Zr3PtS3Se5 (P3m1)

This crystal was derived from Sn3PtS3Se5 (P3m1; itself made from SnSe2 by substitution) by replacing Sn by Zr.

Method
r2SCAN+rVV10: meta-GGA DFT (our DFT code), gave the structure
HSE06: hybrid DFT (our DFT code), at the r2SCAN+rVV10 geometry
rVV10: plane-wave DFT (our DFT code), relaxed for itself

Computing times, on virtual CPUs of a shared AMD EPYC server
Method | k-points | One run
r2SCAN+rVV10 (our DFT code) | 10×10×2 | 81 s on 2 CPUs
r2SCAN+rVV10 (VASP) | 10×10×2 | not given
rVV10 (our DFT code) | 10×10×2 | 95 s on 1 CPU
r2SCAN (our DFT code) | 10×10×2 | 68 s on 1 CPU
HSE06 (our DFT code) | 10×10×2 | 61 s on 12 CPUs
HSE06 (VASP) | 10×10×2 | not given
One run is the wall time to compute the 12-atom cell from scratch, at fixed geometry with those k-points, plus any analysis of its bands, orbitals and charges, which differs between methods. HSE06 (VASP) takes its exact exchange from every second k-point along each axis.

Spin-orbit coupling is left out of the properties listed below, though the crystal holds Pt. The formation energy's elemental references include the S8 molecule.

Properties
Property | Method and value
Band gap (eV) | r2SCAN+rVV10 gives 0.30, HSE06 gives 0.60, rVV10 gives 0.12
Formation energy (eV/atom) | r2SCAN+rVV10 gives −1.367, rVV10 gives −1.179
Volume per atom (Å³) | r2SCAN+rVV10 gives 23.40, rVV10 gives 23.87
Harmonic-mean electron mass (m_e) | r2SCAN+rVV10 gives 0.628, HSE06 gives 0.610
Harmonic-mean hole mass (m_e) | r2SCAN+rVV10 gives 0.29, HSE06 gives 0.29

In r2SCAN+rVV10 the gap is indirect; the valence edge is mainly Se p; the conduction edge is mainly Zr d. VdW-DF2 in the program VASP disagrees on the volume per atom, giving 26.15 Å³.

Structure
The crystal is trigonal (P3m1). Its primitive cell in POSCAR format:
Zr3PtS3Se5
1.0
3.7147 0 0
-1.8573 3.217 0
0 0 23.4929
S Se Zr Pt
3 5 3 1
Direct
0.6667 0.3333 0.1982
0.6667 0.3333 0.6836
0.3333 0.6667 0.5568
0.3333 0.6667 0.0781
0.6667 0.3333 0.4281
0.3333 0.6667 0.3024
0.6667 0.3333 0.9418
0.3333 0.6667 0.8124
0 0 0.01
0 0 0.4975
0 0 0.7433
0 0 0.2478